Crystal record: TiSnS2Te2 (P-6m2)

TiSnS2Te2 was built from WSnS2Te2 (P-6m2; itself made from WS2 by substitution) by replacing W by Mo, then replacing Mo by Ti.

How was it computed?
VASP relaxed the cell in rev-vdW-DF2, with PBE PAW potentials (S, Ti_sv, Sn_d, Te), a 500 eV cutoff, Gaussian smearing of 0.1 eV.

Computing times, on virtual CPUs of a shared server
Method | k-points | One run
rev-vdW-DF2 (VASP) | 11×11×3 | 2.1 min on 1 CPU
One run is the wall time to compute the 6-atom cell from scratch, at fixed geometry with those k-points, plus any analysis of its bands, orbitals and charges, which differs between methods.

A machine-learned potential finds that this structure, once disturbed, distorts and gains at least 148 meV per atom. The density of states is a broadened average over interpolated bands, and can be 20% or more from the value at the Fermi level itself. The formation energy's elemental references include the S8 molecule.

Where are the atoms?
{"space_group": "P-6m2 (No. 187)", "abc_angstrom": [3.68, 3.68, 12.488], "angles": [90, 90, 120], "sites": [["S", "2i", 0.6667, 0.3333, 0.3695], ["Sn", "1b", 0, 0, 0.5], ["Te", "2g", 0, 0, 0.1425], ["Ti", "1e", 0.6667, 0.3333, 0]]}

What does the calculation predict?
Method | Formation energy (eV/atom) | Volume per atom (Å³) | Density of states at E_F (states/eV per atom)
rev-vdW-DF2 | −0.427 | 24.41 | 0.38

It has no band gap in rev-vdW-DF2, and the states at the Fermi level are mainly Ti d and Te p.